Relaxed structures: InN

In InN, a fraction x of the In atoms was replaced by Sc. Every composition used one cell of 8 atoms with 4 of these sites, and the atoms and the lattice relaxed.

InN (F-43m), relaxed in rSCAN (VASP):
{"group": "F-43m", "cell": {"a": 4.998}, "sites": [["In", "4a", 0, 0, 0], ["N", "4d", 0.25, 0.25, 0.75]]}

InN (F-43m), relaxed in PBE0 (VASP):
{"group": "F-43m", "cell": {"a": 4.983}, "sites": [["In", "4a", 0, 0, 0], ["N", "4d", 0.25, 0.25, 0.75]]}

ScIn3N4 (P-43m), relaxed in r2SCAN (our DFT code):
{"group": "P-43m", "cell": {"a": 4.965}, "sites": [["In", "3c", 0, 0.5, 0.5], ["N", "4e", 0.2443, 0.2443, 0.7557], ["Sc", "1a", 0, 0, 0]]}

ScIn3N4 (P-43m), relaxed in SCAN+rVV10 (VASP):
{"group": "P-43m", "cell": {"a": 4.953}, "sites": [["In", "3c", 0, 0.5, 0.5], ["N", "4e", 0.2448, 0.2448, 0.7552], ["Sc", "1a", 0, 0, 0]]}

ScIn3N4 (P-43m), relaxed in AM05 (SIESTA):
{"group": "P-43m", "cell": {"a": 4.981}, "sites": [["In", "3c", 0, 0.5, 0.5], ["N", "4e", 0.2427, 0.2427, 0.7573], ["Sc", "1a", 0, 0, 0]]}

ScInN2 (P-4m2), relaxed in SCAN+rVV10 (VASP):
{"group": "P-4m2", "cell": {"a": 3.502, "c": 4.861}, "sites": [["In", "1c", 0.5, 0.5, 0.5], ["N", "2g", 0, 0.5, 0.7619], ["Sc", "1a", 0, 0, 0]]}

ScInN2 (P-4m2), relaxed in PBE0 (VASP):
{"group": "P-4m2", "cell": {"a": 3.506, "c": 4.863}, "sites": [["In", "1c", 0.5, 0.5, 0.5], ["N", "2g", 0, 0.5, 0.7618], ["Sc", "1a", 0, 0, 0]]}

ScInN2 (P-4m2), relaxed in AM05 (SIESTA):
{"group": "P-4m2", "cell": {"a": 3.515, "c": 4.865}, "sites": [["In", "1c", 0.5, 0.5, 0.5], ["N", "2g", 0, 0.5, 0.7661], ["Sc", "1a", 0, 0, 0]]}

Sc3InN4 (P-43m), relaxed in r2SCAN (our DFT code):
{"group": "P-43m", "cell": {"a": 4.9}, "sites": [["In", "1b", 0.5, 0.5, 0.5], ["N", "4e", 0.2433, 0.2433, 0.2433], ["Sc", "3d", 0, 0, 0.5]]}

Sc3InN4 (P-43m), relaxed in PBEsol (VASP):
{"group": "P-43m", "cell": {"a": 4.879}, "sites": [["In", "1b", 0.5, 0.5, 0.5], ["N", "4e", 0.2429, 0.2429, 0.2429], ["Sc", "3d", 0, 0, 0.5]]}

Sc3InN4 (P-43m), relaxed in SCAN+rVV10 (VASP):
{"group": "P-43m", "cell": {"a": 4.894}, "sites": [["In", "1b", 0.5, 0.5, 0.5], ["N", "4e", 0.2437, 0.2437, 0.2437], ["Sc", "3d", 0, 0, 0.5]]}

Sc3InN4 (P-43m), relaxed in HSE06 (our DFT code):
{"group": "P-43m", "cell": {"a": 4.891}, "sites": [["In", "1b", 0.5, 0.5, 0.5], ["N", "4e", 0.2434, 0.2434, 0.2434], ["Sc", "3d", 0, 0, 0.5]]}

Sc3InN4 (P-43m), relaxed in AM05 (SIESTA):
{"group": "P-43m", "cell": {"a": 4.892}, "sites": [["In", "1b", 0.5, 0.5, 0.5], ["N", "4e", 0.2416, 0.2416, 0.2416], ["Sc", "3d", 0, 0, 0.5]]}

ScN (F-43m), relaxed in rSCAN (VASP):
{"group": "F-43m", "cell": {"a": 4.874}, "sites": [["N", "4d", 0.25, 0.25, 0.75], ["Sc", "4a", 0, 0, 0]]}

ScN (F-43m), relaxed in SCAN+rVV10 (VASP):
{"group": "F-43m", "cell": {"a": 4.873}, "sites": [["N", "4d", 0.25, 0.25, 0.75], ["Sc", "4a", 0, 0, 0]]}

ScN (F-43m), relaxed in PBE0 (VASP):
{"group": "F-43m", "cell": {"a": 4.873}, "sites": [["N", "4d", 0.25, 0.25, 0.75], ["Sc", "4a", 0, 0, 0]]}

ScN (F-43m), relaxed in AM05 (SIESTA):
{"group": "F-43m", "cell": {"a": 4.854}, "sites": [["N", "4d", 0.25, 0.25, 0.75], ["Sc", "4a", 0, 0, 0]]}
